Computed properties of VMoGe4 (C2/m)

The starting structure is a calculated one from the Alexandria database (agm005862450).

How was it computed?
r2SCAN: meta-GGA DFT (our DFT code), gave the structure
HSE06: hybrid DFT (our DFT code), relaxed for itself

Computing times, on virtual CPUs of a shared AMD EPYC server
Method | k-points | One run
r2SCAN (our DFT code) | 13×13×6 | 1.9 min on 1 CPU
r2SCAN+SOC (our DFT code) | 13×13×6 | 97 s on 4 CPUs
HSE06 (our DFT code) | 11×11×5 | 49 s on 8 CPUs
One run is the wall time to compute the 6-atom cell from scratch, at fixed geometry with those k-points, plus any analysis of its bands, orbitals and charges, which differs between methods.

The plasma energy is the unscreened one, from the bands' slopes on the Fermi surface, which was sampled on a fine grid of its own, and not on the k-mesh. It is not the plasmon's energy, which is shifted by transitions between bands. Among metals that have been measured, Drude fits to optical data mostly come within 10% of such values for simple and noble metals. They are up to about 40% lower for transition metals and their compounds, and lower still for strongly correlated ones. The mean over directions is a root mean square. The resistivity is only the part that phonons cause in a perfect, ordered crystal, by the Boltzmann equation with harmonic phonons and no thermal expansion. In tests, half of 74 compounds measured 1.1 to 2 times r2SCAN's value, or 1.2 to 2.1 times PBEsol's, in part from their defects. A quarter measured more, carbides often several times as much, and a few about a third less than was computed. The mean over directions is the inverse of the mean conductivity, and is near a polycrystal's value. HSE06 tends to make a metal's bands too wide and its moments too large, so a GGA is often nearer to measurement.

Where are the atoms?
The crystal is monoclinic (C2/m). Its primitive cell in extended XYZ format, in Å:
6
Lattice="4.4138 -1.6459 -0.0059 4.4138 1.6459 -0.0059 -2.4365 0 6.1019" pbc="T T T"
V 0 0 0
Ge 2.587 0 1.006
Ge 3.804 0 5.085
Ge 1.349 0 4.104
Ge 5.042 0 1.986
Mo -1.218 0 3.051

What does the calculation predict?
Property | Method and value
Formation energy (eV/atom) | r2SCAN gives −0.092, HSE06 gives −0.155
Volume per atom (Å³) | r2SCAN gives 14.77, HSE06 gives 14.56
Resistivity from phonons at 300 K (mean over directions), in μΩ cm | r2SCAN gives 22.5
Drude plasma energy (mean over directions), in eV | r2SCAN gives 3.54

It has no band gap in r2SCAN, and the states at the Fermi level are mainly V d and Mo d. It has none in HSE06 either. GAM in the program VASP disagrees on the formation energy, giving −0.381 eV/atom.

What is known of its stability?
At 0 K, r2SCAN finds no imaginary vibration in a supercell of 192 atoms, though the machine-learned potential SevenNet-0 finds it unstable, with imaginary vibration in a supercell of 48 atoms (down to 79i cm⁻¹).